Relaxed structures: Rb2KInF6

In Rb2KInF6, one In atom in 4 was replaced by Sc or Pb. All runs used one cell of 40 atoms, in which the atoms and the lattice relaxed.

Rb2KInF6 (I4/m), relaxed in HSE06:
{"group": "I4/m", "cell": {"a": 6.42, "c": 9.313}, "sites": [["F", "4e", 0, 0, 0.2761], ["F", "8h", 0.1591, 0.2825, 0.5], ["In", "2b", 0, 0, 0.5], ["K", "2a", 0, 0, 0], ["Rb", "4d", 0, 0.5, 0.25]]}

Rb2KInF6 (I4/m), relaxed in PBEsol:
{"group": "I4/m", "cell": {"a": 6.349, "c": 9.247}, "sites": [["F", "4e", 0, 0, 0.274], ["F", "8h", 0.1577, 0.288, 0.5], ["In", "2b", 0, 0, 0.5], ["K", "2a", 0, 0, 0], ["Rb", "4d", 0, 0.5, 0.25]]}

Rb2KInF6 (I4/m), relaxed in r2SCAN+rVV10:
{"group": "I4/m", "cell": {"a": 6.293, "c": 9.215}, "sites": [["F", "4e", 0, 0, 0.274], ["F", "8h", 0.1601, 0.2877, 0.5], ["In", "2b", 0, 0, 0.5], ["K", "2a", 0, 0, 0], ["Rb", "4d", 0, 0.5, 0.25]]}

Rb2KInF6 (I4/m), relaxed in PBE0:
{"group": "I4/m", "cell": {"a": 6.418, "c": 9.309}, "sites": [["F", "4e", 0, 0, 0.2761], ["F", "8h", 0.1591, 0.2825, 0.5], ["In", "2b", 0, 0, 0.5], ["K", "2a", 0, 0, 0], ["Rb", "4d", 0, 0.5, 0.25]]}

Sc substituting for In in Rb2KInF6 (I4/m), 1 in 4, relaxed in HSE06:
{"group": "I4/m", "cell": {"a": 9.062, "c": 18.573}, "sites": [["F", "4e", 0, 0, 0.1092], ["F", "4e", 0, 0, 0.3879], ["F", "8g", 0, 0.5, 0.1378], ["F", "8h", 0.0543, 0.2164, 0], ["F", "8h", 0.0628, 0.2209, 0.5], ["F", "16i", 0.0626, 0.7209, 0.2496], ["In", "2b", 0, 0, 0.5], ["In", "4d", 0, 0.5, 0.25], ["K", "4c", 0, 0.5, 0], ["K", "4e", 0, 0, 0.2493], ["Rb", "16i", 0.2478, 0.2492, 0.1244], ["Sc", "2a", 0, 0, 0]]}

Sc substituting for In in Rb2KInF6 (I4/m), 1 in 4, relaxed in PBEsol:
{"group": "I4/m", "cell": {"a": 8.955, "c": 18.435}, "sites": [["F", "4e", 0, 0, 0.1098], ["F", "4e", 0, 0, 0.3868], ["F", "8g", 0, 0.5, 0.1367], ["F", "8h", 0.0564, 0.218, 0], ["F", "8h", 0.0669, 0.223, 0.5], ["F", "16i", 0.0661, 0.723, 0.2495], ["In", "2b", 0, 0, 0.5], ["In", "4d", 0, 0.5, 0.25], ["K", "4c", 0, 0.5, 0], ["K", "4e", 0, 0, 0.2492], ["Rb", "16i", 0.247, 0.2493, 0.1243], ["Sc", "2a", 0, 0, 0]]}

Sc substituting for In in Rb2KInF6 (I4/m), 1 in 4, relaxed in r2SCAN:
{"group": "I4/m", "cell": {"a": 8.962, "c": 18.469}, "sites": [["F", "4e", 0, 0, 0.1098], ["F", "4e", 0, 0, 0.3872], ["F", "8g", 0, 0.5, 0.1371], ["F", "8h", 0.0541, 0.2186, 0], ["F", "8h", 0.0633, 0.223, 0.5], ["F", "16i", 0.0634, 0.7229, 0.2496], ["In", "2b", 0, 0, 0.5], ["In", "4d", 0, 0.5, 0.25], ["K", "4c", 0, 0.5, 0], ["K", "4e", 0, 0, 0.2492], ["Rb", "16i", 0.2475, 0.2494, 0.1243], ["Sc", "2a", 0, 0, 0]]}

Sc substituting for In in Rb2KInF6 (I4/m), 1 in 4, relaxed in r2SCAN+rVV10:
{"group": "I4/m", "cell": {"a": 8.883, "c": 18.376}, "sites": [["F", "4e", 0, 0, 0.1102], ["F", "4e", 0, 0, 0.3868], ["F", "8g", 0, 0.5, 0.1367], ["F", "8h", 0.0551, 0.2198, 0], ["F", "8h", 0.0648, 0.2241, 0.5], ["F", "16i", 0.065, 0.7239, 0.2497], ["In", "2b", 0, 0, 0.5], ["In", "4d", 0, 0.5, 0.25], ["K", "4c", 0, 0.5, 0], ["K", "4e", 0, 0, 0.2491], ["Rb", "16i", 0.2474, 0.2496, 0.1243], ["Sc", "2a", 0, 0, 0]]}

Sc substituting for In in Rb2KInF6 (I4/m), 1 in 4, relaxed in PBE0:
{"group": "I4/m", "cell": {"a": 9.057, "c": 18.564}, "sites": [["F", "4e", 0, 0, 0.1092], ["F", "4e", 0, 0, 0.3878], ["F", "8g", 0, 0.5, 0.1378], ["F", "8h", 0.0542, 0.2165, 0], ["F", "8h", 0.0627, 0.221, 0.5], ["F", "16i", 0.0625, 0.721, 0.2496], ["In", "2b", 0, 0, 0.5], ["In", "4d", 0, 0.5, 0.25], ["K", "4c", 0, 0.5, 0], ["K", "4e", 0, 0, 0.2493], ["Rb", "16i", 0.2478, 0.2492, 0.1244], ["Sc", "2a", 0, 0, 0]]}

Pb substituting for In in Rb2KInF6 (I4/m), 1 in 4, spin-polarized, relaxed in HSE06:
{"group": "I4/m", "cell": {"a": 9.136, "c": 18.776}, "sites": [["F", "4e", 0, 0, 0.1182], ["F", "4e", 0, 0, 0.3886], ["F", "8g", 0, 0.5, 0.1388], ["F", "8h", 0.0592, 0.22, 0.5], ["F", "8h", 0.0807, 0.2298, 0], ["F", "16i", 0.0598, 0.7202, 0.2509], ["In", "2b", 0, 0, 0.5], ["In", "4d", 0, 0.5, 0.25], ["K", "4c", 0, 0.5, 0], ["K", "4e", 0, 0, 0.252], ["Pb", "2a", 0, 0, 0], ["Rb", "16i", 0.2439, 0.2477, 0.3733]]}

Pb substituting for In in Rb2KInF6 (I4/m), 1 in 4, spin-polarized, relaxed in PBEsol:
{"group": "I4/m", "cell": {"a": 9.032, "c": 18.648}, "sites": [["F", "4e", 0, 0, 0.1194], ["F", "4e", 0, 0, 0.3876], ["F", "8g", 0, 0.5, 0.1378], ["F", "8h", 0.0613, 0.2224, 0.5], ["F", "8h", 0.0857, 0.2321, 0], ["F", "16i", 0.0629, 0.7223, 0.251], ["In", "2b", 0, 0, 0.5], ["In", "4d", 0, 0.5, 0.25], ["K", "4c", 0, 0.5, 0], ["K", "4e", 0, 0, 0.2521], ["Pb", "2a", 0, 0, 0], ["Rb", "16i", 0.2429, 0.248, 0.3733]]}

Pb substituting for In in Rb2KInF6 (I4/m), 1 in 4, spin-polarized, relaxed in r2SCAN:
{"group": "I4/m", "cell": {"a": 9.031, "c": 18.685}, "sites": [["F", "4e", 0, 0, 0.1192], ["F", "4e", 0, 0, 0.388], ["F", "8g", 0, 0.5, 0.1382], ["F", "8h", 0.0591, 0.2223, 0.5], ["F", "8h", 0.085, 0.2319, 0], ["F", "16i", 0.0594, 0.7225, 0.251], ["In", "2b", 0, 0, 0.5], ["In", "4d", 0, 0.5, 0.25], ["K", "4c", 0, 0.5, 0], ["K", "4e", 0, 0, 0.2523], ["Pb", "2a", 0, 0, 0], ["Rb", "16i", 0.2429, 0.248, 0.3731]]}

Pb substituting for In in Rb2KInF6 (I4/m), 1 in 4, spin-polarized, relaxed in r2SCAN+rVV10:
{"group": "I4/m", "cell": {"a": 8.947, "c": 18.595}, "sites": [["F", "4e", 0, 0, 0.1195], ["F", "4e", 0, 0, 0.3877], ["F", "8g", 0, 0.5, 0.1378], ["F", "8h", 0.0603, 0.2236, 0.5], ["F", "8h", 0.0873, 0.2327, 0], ["F", "16i", 0.0607, 0.7237, 0.2509], ["In", "2b", 0, 0, 0.5], ["In", "4d", 0, 0.5, 0.25], ["K", "4c", 0, 0.5, 0], ["K", "4e", 0, 0, 0.2525], ["Pb", "2a", 0, 0, 0], ["Rb", "16i", 0.2427, 0.2484, 0.373]]}

Pb substituting for In in Rb2KInF6 (I4/m), 1 in 4, spin-polarized, relaxed in PBE0:
{"group": "I4/m", "cell": {"a": 9.131, "c": 18.765}, "sites": [["F", "4e", 0, 0, 0.1182], ["F", "4e", 0, 0, 0.3886], ["F", "8g", 0, 0.5, 0.1388], ["F", "8h", 0.0591, 0.22, 0.5], ["F", "8h", 0.0807, 0.2299, 0], ["F", "16i", 0.0597, 0.7202, 0.251], ["In", "2b", 0, 0, 0.5], ["In", "4d", 0, 0.5, 0.25], ["K", "4c", 0, 0.5, 0], ["K", "4e", 0, 0, 0.252], ["Pb", "2a", 0, 0, 0], ["Rb", "16i", 0.2439, 0.2476, 0.3733]]}
